Crystal record: Ti4Au4Al3In (Imm2)

Ti4Au4Al3In was derived from TiAuAl (P63/mmc) by replacing 25% of the Al by In in an ordered pattern.

How was it computed?
The DFT code relaxed the cell in r2SCAN, with the DFT code's soft PAW datasets, plane waves to 500 eV, Gaussian smearing of 0.1 eV. A copy was also relaxed with the hybrid HSE06 and PBEsol.

Computing times, on virtual CPUs of a shared AMD EPYC server
Method | k-points | One run
r2SCAN | 7×7×7 | 3.2 min on 1 CPU
PBEsol | 7×7×7 | 1.9 min on 1 CPU
HSE06 | 7×7×7 | 96 s on 12 CPUs
One run is the wall time to compute the 12-atom cell from scratch, at fixed geometry with those k-points, plus any analysis of its bands, orbitals and charges, which differs between methods.

HSE06 tends to make a metal's bands too wide and its moments too large, so a GGA is often nearer to measurement. The density of states is a broadened average over interpolated bands, and can be 20% or more from the value at the Fermi level itself. A review of the runs doubts the density of states, as the average over energy may be far from the value at the Fermi level itself, and can even change the other way.

What does the calculation predict?
Property | Method and value
Formation energy (eV/atom) | r2SCAN gives −0.480, HSE06 gives −0.453, PBEsol gives −0.477
Volume per atom (Å³) | r2SCAN gives 16.78, HSE06 gives 16.75, PBEsol gives 16.47
Bulk modulus (GPa) | r2SCAN gives 139, PBEsol gives 140
Density of states within 0.4 eV of E_F (states/eV per atom) | r2SCAN gives 0.78, HSE06 gives 0.53, PBEsol gives 0.85
Shear modulus (GPa) | r2SCAN gives 57, PBEsol gives 58

It has no band gap in r2SCAN, and the states at the Fermi level are mainly Ti d. It has none in HSE06 either. The machine-learned potential SevenNet-0 disagrees on the shear modulus, giving 29 GPa.

What is known of its stability?
At 0 K, PBEsol finds no imaginary vibration at the zone centre. Its r2SCAN energy of mixing from TiAuAl and TiAuIn in the P63/mmc structure is +9 meV/atom.

Where are the atoms?
The crystal is orthorhombic, Imm2 (No. 44), with a = 4.478 Å, b = 11.566 Å, c = 7.776 Å. Its sites are In 2a (0, 0, 0.337); Al 2b (0, 1/2, 0.328), 4d (0, 0.2517, 0.667); Ti 4d (0, 0.3717, 0.003), 4d (0, 0.1269, 0.998); Au 4d (0, 0.2554, 0.334), 2b (1/2, 0, 0.151), 2a (0, 0, 0.680).